Computed properties of MnRuPtNi5 (Immm)

MnRuPtNi5 was modelled from MnFePtNi5 (Amm2; itself made from Ni3Fe by substitution) by rearranging the Mn and Fe atoms into a pattern of space group Immm, then replacing Fe by Ru.

How was it computed?
We optimised the atoms and lattice with plane-wave PBEsol in VASP, keeping the symmetry. We then ran all-electron LDA (VWN) (FLEUR) on the result. For comparison we relaxed it with the machine-learned potential PET-OMat-S.

Computing times, on virtual CPUs of a shared server
Method | k-points | One run
PBEsol (VASP) | 6×6×6 | not given
LDA (VWN) (FLEUR) | 6×6×6 | 38 min on 8 CPUs
PET-OMat-S | n/a | under 1 s on 1 CPU
One run is the wall time to compute the 16-atom cell from scratch, at fixed geometry with those k-points, plus any analysis of its bands, orbitals and charges, which differs between methods.

The formation energy's elemental references include antiferromagnetic fcc Mn. The spins were started parallel, and another order may lie lower.

Where are the atoms?
The crystal is orthorhombic (Immm). Its primitive cell in fractional coordinates:
a, b, c = 6.251, 6.251, 6.251 Å; α, β, γ = 69.93°, 108.81°, 70.46°
Mn 0.4908 0 0.4908
Mn 0.0131 0 0.0131
Ru 0.9917 0.5 0.4917
Ru 0.5121 0.5 0.0121
Ni 0.2519 0.5 0.2519
Ni 0.7519 0 0.2519
Ni 0.7519 0.7435 0.0085
Ni 0.2519 0.247 0.0049
Ni 0.2519 0 0.7519
Ni 0.7519 0.5 0.7519
Ni 0.7519 0.2565 0.4954
Ni 0.2519 0.753 0.4989
Ni 0.0016 0.2503 0.2519
Ni 0.5023 0.7497 0.2519
Pt 0.5047 0.2473 0.7519
Pt 0.9992 0.7527 0.7519

What is known of its stability?
At 0 K, PET-OMat-S finds no imaginary vibration at the zone centre.

What does the calculation predict?
Method | Formation energy (eV/atom) | Spin moment per atom (μB) | Volume per atom (Å³) | Bulk modulus (GPa)
PBEsol | −0.002 | 0.96 | 11.75 | n/a
PET-OMat-S | −0.030 | n/a | 12.18 | 185
LDA (VWN) | n/a | 0.82 | n/a | n/a

It has no band gap in PBEsol, and the states at the Fermi level are mainly Ni d and Ru d.